Computed properties of Au5Zn3 (P4/mmm)

This crystal was derived from Au5Al3 (P4/mmm) by replacing Al by Zn.

How was it computed?
We optimised the atoms and lattice with plane-wave r2SCAN in our DFT code, keeping the symmetry. For comparison we relaxed it with PBEsol (VASP) and the machine-learned potential MACE-MPA-0.

Computing times, on virtual CPUs of a shared AMD EPYC server
Method | k-points | One run
r2SCAN (our DFT code) | 12×12×4 | 84 s on 1 CPU
r2SCAN (VASP) | 12×12×4 | not given
PBEsol (VASP) | 12×12×4 | not given
r2SCAN-L (VASP) | 12×12×4 | not given
r2SCAN+SOC (our DFT code) | 12×12×4 | 3.1 min on 2 CPUs
HSE06 (our DFT code) | 10×10×3 | 68 s on 8 CPUs
MACE-MPA-0 | n/a | under 1 s on 1 CPU
One run is the wall time to compute the 8-atom cell from scratch, at fixed geometry with those k-points, plus any analysis of its bands, orbitals and charges, which differs between methods.

The density of states is a broadened average over interpolated bands, and can be 20% or more from the value at the Fermi level itself.

Where are the atoms?
The crystal is tetragonal (P4/mmm). Its primitive cell in POSCAR format:
Au5Zn3
1.0
3.2391 0 0
0 3.2391 0
0 0 12.2866
Zn Au
3 5
Direct
0 0 0.5
0.5 0.5 0.1238
0.5 0.5 0.8762
0 0 0
0 0 0.2367
0 0 0.7633
0.5 0.5 0.3831
0.5 0.5 0.6169

What does the calculation predict?
Property | r2SCAN | PBEsol | MACE-MPA-0
Formation energy (eV/atom) | −0.182 | −0.183 | −0.178
Volume per atom (Å³) | 16.11 | 15.75 | 16.70
Bulk modulus (GPa) | n/a | n/a | 123
Density of states at E_F (states/eV per atom) | 0.23 | 0.24 | n/a

It has no band gap in r2SCAN. It has none in HSE06 either.

What is known of its stability?
At 0 K, MACE-MPA-0 finds no imaginary vibration in a supercell of 32 atoms.